Relaxed structures: Ca3Ga8

The amount of Zn in Ca3Ga8 was varied, by putting it in place of one Ga atom (site 2 of 4) in cells of 22 and 11 atoms. In each cell the atoms and the lattice relaxed.

Ca3Ga8 (Immm), relaxed in r2SCAN:
{"group": "Immm", "cell": {"a": 4.266, "b": 4.294, "c": 25.494}, "sites": [["Ca", "2a", 0, 0, 0], ["Ca", "4j", 0, 0.5, 0.3544], ["Ga", "4i", 0, 0, 0.2503], ["Ga", "4i", 0, 0, 0.4517], ["Ga", "4j", 0, 0.5, 0.0946], ["Ga", "4j", 0, 0.5, 0.1911]]}

Ca3Ga8 (Immm), relaxed in PBEsol:
{"group": "Immm", "cell": {"a": 4.214, "b": 4.259, "c": 25.475}, "sites": [["Ca", "2a", 0, 0, 0], ["Ca", "4j", 0, 0.5, 0.146], ["Ga", "4i", 0, 0, 0.2506], ["Ga", "4i", 0, 0, 0.4519], ["Ga", "4j", 0, 0.5, 0.3093], ["Ga", "4j", 0, 0.5, 0.4054]]}

Zn substituting for Ga (site 2 of 4) in Ca3Ga8 (Immm), 6.25% Zn, relaxed in r2SCAN:
22
Lattice="4.2819 -4.2494 0 -4.2826 -4.25 0 -2.1413 -2.125 -12.8083" pbc="T T T"
Ca -2.142 -6.375 -12.804
Ga -4.283 -4.25 -11.579
Ga 0 -4.25 -11.573
Ga -2.138 -8.506 -10.379
Ga -2.146 -4.243 -10.379
Ca -4.278 -6.371 -9.069
Ca -0.005 -6.379 -9.069
Ga -2.154 -8.51 -7.917
Ga -2.13 -4.24 -7.917
Ga -2.142 -6.375 -6.421
Ga -4.283 -4.25 -6.416
Ga 0 -4.25 -6.397
Ga -2.141 -2.125 -6.388
Ga -0.022 -6.381 -4.886
Ga 0.022 -2.118 -4.886
Ca 2.136 -4.264 -3.744
Ca -2.137 -4.236 -3.744
Ga 0.011 -6.377 -2.418
Ga -0.011 -2.122 -2.418
Ga -2.142 -6.375 -1.257
Zn -2.141 -2.125 -1.231
Ca 0 0 0.001

Zn substituting for Ga (site 2 of 4) in Ca3Ga8 (Immm), 6.25% Zn, relaxed in PBEsol:
22
Lattice="4.3225 -4.108 0 -4.3228 -4.1082 0 -2.1614 -2.0541 -12.7988" pbc="T T T"
Ga -4.323 -4.108 -11.576
Ga 0 -4.108 -11.568
Ga -2.159 -8.23 -10.365
Ga -2.164 -4.094 -10.365
Ca -4.314 -6.157 -9.02
Ca -0.009 -6.167 -9.02
Ga -2.174 -8.229 -7.906
Ga -2.149 -4.095 -7.906
Ga -4.323 -4.108 -6.452
Ga -2.162 -6.162 -6.372
Ga 0 -4.108 -6.43
Ga -2.161 -2.054 -6.337
Ga -0.022 -6.171 -4.883
Ga 0.021 -2.045 -4.883
Ca -2.154 -4.093 -3.773
Ca 2.154 -4.123 -3.773
Ga 0.012 -6.172 -2.418
Ga -0.012 -2.045 -2.418
Ga -2.162 -6.162 -1.268
Zn -2.161 -2.054 -1.242
Ca -4.323 -4.108 -0.009
Ca 0 -4.108 -0.006

Zn substituting for Ga (site 2 of 4) in Ca3Ga8 (Immm), 12.5% Zn, relaxed in r2SCAN:
11
Lattice="0.0001 4.0976 0 4.3373 -0.0001 0 2.1686 -2.0488 -12.9545" pbc="T T T"
Ga 4.337 0 -11.735
Ga 2.169 0 -10.489
Ca 4.337 2.049 -9.156
Ga 2.169 0 -8.005
Ga 4.337 0 -6.526
Ga 2.169 2.049 -6.421
Ga 4.337 2.049 -4.925
Ca 2.169 0 -3.79
Ga 4.337 2.049 -2.44
Zn 2.169 2.049 -1.274
Ca 4.337 0 -0.012

Zn substituting for Ga (site 2 of 4) in Ca3Ga8 (Immm), 12.5% Zn, relaxed in PBEsol (doubtful: it relaxed to a cell whose proportions differ from the given one's by over 8%):
11
Lattice="0.0001 4.0002 0 4.3467 -0.0001 0 2.1733 -2.0002 -12.9361" pbc="T T T"
Ga 4.347 0 -11.723
Ga 2.173 0 -10.483
Ca 4.347 2 -9.141
Ga 2.173 0 -8.005
Ga 4.347 0 -6.546
Ga 2.173 2 -6.381
Ga 4.347 2 -4.907
Ca 2.173 0 -3.779
Ga 4.347 2 -2.425
Zn 2.173 2 -1.276
Ca 4.347 0 -0.016
